Relaxed structures: Cs3OsO4

One point defect at a time was put into Cs3OsO4: O vacancy; Cs vacancy (4-fold site); Cs vacancy (8-fold site). The perfect cell has 32 atoms. Its lattice was held, and the atoms relaxed.

Cs3OsO4 (I4/mmm), spin-polarized, relaxed in PBEsol:
{"group": "I4/mmm", "cell": {"a": 6.767, "c": 7.794}, "sites": [["Cs", "2a", 0, 0, 0], ["Cs", "4d", 0, 0.5, 0.25], ["O", "8h", 0.192, 0.192, 0.5], ["Os", "2b", 0, 0, 0.5]]}

A neutral O vacancy in Cs3OsO4 (I4/mmm), 32-atom cell, spin-polarized, relaxed in r2SCAN:
{"group": "Imm2", "cell": {"a": 9.665, "b": 15.83, "c": 9.665}, "sites": [["Cs", "2a", 0, 0, 0.9795], ["Cs", "2b", 0, 0.5, 0.002], ["Cs", "4d", 0, 0.2335, 0.5013], ["Cs", "8e", 0.2294, 0.3686, 0.2611], ["Cs", "8e", 0.2374, 0.3706, 0.7365], ["O", "2a", 0, 0, 0.2792], ["O", "2b", 0, 0.5, 0.306], ["O", "2b", 0, 0.5, 0.6968], ["O", "4c", 0.1626, 0, 0.5505], ["O", "4c", 0.1904, 0.5, 0.5008], ["O", "4d", 0, 0.2376, 0.8039], ["O", "4d", 0, 0.2464, 0.1936], ["O", "8e", 0.1876, 0.2549, 0.9983], ["Os", "2a", 0, 0, 0.463], ["Os", "2b", 0, 0.5, 0.5013], ["Os", "4d", 0, 0.2474, 0.9982]]}

A neutral O vacancy in Cs3OsO4 (I4/mmm), 32-atom cell, spin-polarized, relaxed in PBEsol:
{"group": "Imm2", "cell": {"a": 9.57, "b": 15.587, "c": 9.57}, "sites": [["Cs", "2a", 0, 0, 0.9811], ["Cs", "2b", 0, 0.5, 0.0019], ["Cs", "4d", 0, 0.2329, 0.5006], ["Cs", "8e", 0.231, 0.3678, 0.2623], ["Cs", "8e", 0.2393, 0.3699, 0.7343], ["O", "2a", 0, 0, 0.2791], ["O", "2b", 0, 0.5, 0.3067], ["O", "2b", 0, 0.5, 0.6955], ["O", "4c", 0.1638, 0, 0.5539], ["O", "4c", 0.1937, 0.5, 0.5004], ["O", "4d", 0, 0.2393, 0.8046], ["O", "4d", 0, 0.2475, 0.1918], ["O", "8e", 0.1929, 0.2542, 0.9982], ["Os", "2a", 0, 0, 0.465], ["Os", "2b", 0, 0.5, 0.501], ["Os", "4d", 0, 0.2489, 0.9977]]}

A neutral Cs vacancy (4-fold site) in Cs3OsO4 (I4/mmm), 32-atom cell, spin-polarized, relaxed in r2SCAN:
31
Lattice="6.834 -6.834 0 6.834 6.834 0 -6.834 0 7.9151" pbc="T T T"
O 8.914 -2.088 0.001
O 8.915 4.745 0.001
Cs 6.822 0.004 0.108
O 2.151 2.15 0.09
O 4.677 4.675 0.09
O 4.66 -2.282 0.51
O 9.108 2.167 0.51
Cs 3.254 0.086 1.989
Cs 6.74 3.572 1.989
Cs 6.993 -3.528 2.051
Cs 10.355 -0.166 2.051
O 5.59 1.237 3.632
Cs 3.427 -3.434 3.761
O 8.112 -1.286 3.841
O 1.248 -1.255 3.935
Os 6.841 -0.014 3.894
O -1.265 1.258 3.853
O 5.514 -1.349 3.976
O 8.176 1.313 3.976
Os -0.014 0.006 4.136
Cs 3.46 3.367 4.055
O -1.34 -1.323 4.254
O 1.315 1.333 4.254
Cs 0.155 -3.509 5.93
Cs 3.502 -0.163 5.93
Cs -3.568 0.106 5.96
Cs -0.113 3.561 5.96
O 4.316 2.511 6.792
O -2.086 2.079 7.832
Os -3.418 3.41 7.914
Os 3.335 3.492 7.892

A neutral Cs vacancy (4-fold site) in Cs3OsO4 (I4/mmm), 32-atom cell, spin-polarized, relaxed in PBEsol:
31
Lattice="6.7669 -6.7669 0 6.7669 6.7669 0 -6.7669 0 7.7936" pbc="T T T"
O 2.054 -2.061 0.015
Os 3.379 3.38 0.032
O 8.817 -2.058 0.063
Cs 6.749 0.01 0.105
O 2.106 2.115 0.079
O 4.644 4.653 0.079
O 4.643 -2.237 0.465
O 8.996 2.117 0.465
Cs 3.198 0.05 1.94
Cs 6.709 3.562 1.94
Cs 6.895 -3.499 2.019
Cs 10.259 -0.135 2.019
O 5.526 1.233 3.502
Cs 3.389 -3.397 3.707
O 8.052 -1.292 3.791
Os 6.774 -0.015 3.82
O 5.463 -1.331 3.94
O -1.3 1.292 3.889
O 8.091 1.296 3.94
O 1.28 -1.288 3.951
Cs 3.435 3.325 3.962
O -1.312 -1.299 4.143
Os -0.013 0.005 4.057
O 1.292 1.304 4.143
Cs 0.163 -3.451 5.852
Cs 3.443 -0.171 5.852
Cs -3.521 0.112 5.878
Cs -0.119 3.513 5.878
O 4.294 2.465 6.635
Os 3.314 3.446 7.746
O -2.065 2.057 7.753

A neutral Cs vacancy (8-fold site) in Cs3OsO4 (I4/mmm), 32-atom cell, spin-polarized, relaxed in r2SCAN:
{"group": "I-42m", "cell": {"a": 9.665, "c": 15.83}, "sites": [["Cs", "2a", 0, 0, 0], ["Cs", "4c", 0, 0.5, 0], ["Cs", "4d", 0, 0.5, 0.25], ["Cs", "4e", 0, 0, 0.2546], ["Cs", "8i", 0.2385, 0.2385, 0.3859], ["O", "16j", 0.0555, 0.2466, 0.1217], ["O", "16j", 0.0675, 0.2592, 0.6346], ["Os", "8i", 0.2447, 0.2447, 0.1284]]}

A neutral Cs vacancy (8-fold site) in Cs3OsO4 (I4/mmm), 32-atom cell, spin-polarized, relaxed in PBEsol:
{"group": "I-42m", "cell": {"a": 9.57, "c": 15.587}, "sites": [["Cs", "2a", 0, 0, 0], ["Cs", "4c", 0, 0.5, 0], ["Cs", "4d", 0, 0.5, 0.25], ["Cs", "4e", 0, 0, 0.2547], ["Cs", "8i", 0.2388, 0.2388, 0.3856], ["O", "16j", 0.054, 0.2456, 0.121], ["O", "16j", 0.0654, 0.2576, 0.6357], ["Os", "8i", 0.2449, 0.2449, 0.1283]]}
